Crystal record: TiV (Imma)

The starting structure is a calculated one from the Alexandria database (agm002028396).

We optimised the atoms and lattice with plane-wave r2SCAN in our DFT code, keeping the symmetry. For comparison we relaxed it with the hybrid HSE06 (our DFT code).

Computing times, on virtual CPUs of a shared AMD EPYC server
Method | k-points | One run
r2SCAN (our DFT code) | 12×12×12 | 57 s on 1 CPU
LAK (VASP) | 12×12×12 | not given
HSE06 (our DFT code) | 10×10×10 | 43 s on 6 CPUs
PBEsol+DMFT (w2dynamics) | 12×12×12 | not given
One run is the wall time to compute the 4-atom cell from scratch, at fixed geometry with those k-points, plus any analysis of its bands, orbitals and charges, which differs between methods. DMFT's k-points and times are for primitive cells, which can have fewer atoms, and one run covers its bands and all the iterations of its loop.

The plasma energy is the unscreened one, from the bands' slopes on the Fermi surface, which was sampled on a fine grid of its own, and not on the k-mesh. It is not the plasmon's energy, which is shifted by transitions between bands. Among metals that have been measured, Drude fits to optical data mostly come within 10% of such values for simple and noble metals. They are up to about 40% lower for transition metals and their compounds, and lower still for strongly correlated ones. The mean over directions is a root mean square. The product ρλ of resistivity and mean free path follows from the Fermi surface alone, which was sampled on a fine grid of its own, and not on the k-mesh. It assumes one mean free path λ for all electrons, and gives neither ρ nor λ by itself. The smaller it is, the less resistivity a thin film's or wire's surfaces add. As a guide to real films it is rough: among metals that have been measured, fits to resistivity against thickness match it for some, and are larger for most, at times tenfold. The mean over directions is a harmonic one. HSE06 tends to make a metal's bands too wide and its moments too large, so a GGA is often nearer to measurement. A review of the runs doubts the Drude plasma energy (mean over directions), resistivity times mean free path, ρλ (mean over directions) and formation energy from r2SCAN (our DFT code), PBEsol (our DFT code) and HSE06 (our DFT code), as the cell's symmetry or starting geometry may have kept it from a lower structure.

The crystal is orthorhombic (Imma). Its primitive cell in POSCAR format:
TiV
1.0
4.9304 -1.555 0.0026
4.9304 1.555 0.0026
-2.0124 0 3.9715
Ti V
2 2
Direct
0.1166 0.1166 0.3666
0.8834 0.8834 0.6334
0.3508 0.3508 0.1008
0.6492 0.6492 0.8992

Property | Method and value
Formation energy (eV/atom) | r2SCAN gives 0.056, HSE06 gives 0.049
Volume per atom (Å³) | r2SCAN gives 15.23, HSE06 gives 15.12
Drude plasma energy (mean over directions), in eV | r2SCAN gives 4.19
Resistivity times mean free path, ρλ (mean over directions), in 10⁻¹⁶ Ω m² | r2SCAN gives 8.44

It has no band gap in r2SCAN, and the states at the Fermi level are mainly V d and Ti d. It has none in HSE06 either. Dynamical mean-field theory (PBEsol+DMFT in w2dynamics; U = 3.7 eV and J = 0.57 eV on Ti d; U = 4.9 eV and J = 0.64 eV on V d) describes the paramagnet at 600 K. Such results depend on U and J. The paramagnet is a Fermi liquid. It has a mass enhancement of 1.3 and no large unscreened d moment.

A sample of this composition has been made, with a cell that fits Im-3m (Stern et al., 1981).

At 0 K, PBEsol in our DFT code finds it unstable, with imaginary vibration at the zone centre (down to 25i cm⁻¹). In r2SCAN it is unstable against its elements.